Relaxed structures: GeSiN2O

In GeSiN2O, a fraction x of the Ge atoms was replaced by Zr. Every composition used one cell of 10 atoms with 2 of these sites, and the atoms and the lattice relaxed.

ZrGeSi2N4O2 (P1), relaxed in LDA (VASP):
10
Lattice="5.4753 -0.118 -0.1229 -2.5477 4.8464 -0.0084 -0.1373 -0.1024 5.113" pbc="T T T"
Si -0.651 4.756 1.122
Si -0.831 1.55 1.218
O 0.511 0.678 1.613
N -0.812 3.171 1.781
N 3.262 0.685 1.937
Zr 3.675 2.995 3.464
Ge 3.415 -0.008 3.664
O 1.784 3.359 3.669
N 4.229 1.34 4.537
N -0.699 4.551 4.534

ZrSiN2O (Cm), relaxed in LDA (VASP):
{"group": "Cm", "cell": {"a": 5.454, "b": 9.78, "c": 5.307, "beta": 99.53}, "sites": [["N", "4b", 0.1321, 0.1883, 0.9117], ["N", "4b", 0.4706, 0.2478, 0.3819], ["O", "2a", 0.1469, 0.5, 0.7647], ["O", "2a", 0.1937, 0, 0.307], ["Si", "4b", 0.1945, 0.1655, 0.2307], ["Zr", "4b", 0.2824, 0.3253, 0.6972]]}
